Relaxed structures: Sc2NbZn

In Sc2NbZn, every Nb atom was replaced by Ti, V or Mo. Each began in the structure of Sc2NbZn, and the atoms and the lattice relaxed within its symmetry.

Sc2NbZn (P4/mmm), relaxed in r2SCAN+rVV10:
{"group": "P4/mmm", "cell": {"a": 3.114, "c": 7.971}, "sites": [["Nb", "1c", 0.5, 0.5, 0], ["Sc", "2g", 0, 0, 0.2674], ["Zn", "1d", 0.5, 0.5, 0.5]]}

Sc2TiZn (P4/mmm), unstable to distortion according to a learned potential, relaxed in PBEsol:
{"group": "P4/mmm", "cell": {"a": 3.111, "c": 7.824}, "sites": [["Sc", "2g", 0, 0, 0.2614], ["Ti", "1c", 0.5, 0.5, 0], ["Zn", "1d", 0.5, 0.5, 0.5]]}

Sc2TiZn (P4/mmm), unstable to distortion according to a learned potential, relaxed in r2SCAN+rVV10:
{"group": "P4/mmm", "cell": {"a": 3.15, "c": 7.842}, "sites": [["Sc", "2g", 0, 0, 0.2643], ["Ti", "1c", 0.5, 0.5, 0], ["Zn", "1d", 0.5, 0.5, 0.5]]}

Sc2VZn (P4/mmm), not the ground state, unstable to distortion according to a learned potential, relaxed in PBEsol (doubtful):
{"group": "P4/mmm", "cell": {"a": 3.03, "c": 7.736}, "sites": [["Sc", "2g", 0, 0, 0.2489], ["V", "1c", 0.5, 0.5, 0], ["Zn", "1d", 0.5, 0.5, 0.5]]}

Sc2VZn (P4/mmm), not the ground state, unstable to distortion according to a learned potential, relaxed in r2SCAN+rVV10 (doubtful):
{"group": "P4/mmm", "cell": {"a": 3.066, "c": 7.736}, "sites": [["Sc", "2g", 0, 0, 0.2521], ["V", "1c", 0.5, 0.5, 0], ["Zn", "1d", 0.5, 0.5, 0.5]]}

Sc2MoZn (P4/mmm), unstable to distortion according to a learned potential, relaxed in PBEsol:
{"group": "P4/mmm", "cell": {"a": 3.317, "c": 6.489}, "sites": [["Mo", "1c", 0.5, 0.5, 0], ["Sc", "2g", 0, 0, 0.2388], ["Zn", "1d", 0.5, 0.5, 0.5]]}

Sc2MoZn (P4/mmm), unstable to distortion according to a learned potential, relaxed in r2SCAN+rVV10:
{"group": "P4/mmm", "cell": {"a": 3.329, "c": 6.585}, "sites": [["Mo", "1c", 0.5, 0.5, 0], ["Sc", "2g", 0, 0, 0.2401], ["Zn", "1d", 0.5, 0.5, 0.5]]}

Sc2VZn (P4/mmm), held on the lattice of Sc2NbZn, relaxed in r2SCAN:
{"group": "P4/mmm", "cell": {"a": 3.125, "c": 8.001}, "sites": [["Sc", "2g", 0, 0, 0.2495], ["V", "1c", 0.5, 0.5, 0], ["Zn", "1d", 0.5, 0.5, 0.5]]}

Sc2VZn (P4/mmm), held on the lattice of Sc2NbZn, relaxed in PBEsol:
{"group": "P4/mmm", "cell": {"a": 3.074, "c": 7.976}, "sites": [["Sc", "2g", 0, 0, 0.2468], ["V", "1c", 0.5, 0.5, 0], ["Zn", "1d", 0.5, 0.5, 0.5]]}

Sc2VZn (P4/mmm), held on the lattice of Sc2NbZn, relaxed in r2SCAN+rVV10:
{"group": "P4/mmm", "cell": {"a": 3.114, "c": 7.971}, "sites": [["Sc", "2g", 0, 0, 0.2502], ["V", "1c", 0.5, 0.5, 0], ["Zn", "1d", 0.5, 0.5, 0.5]]}
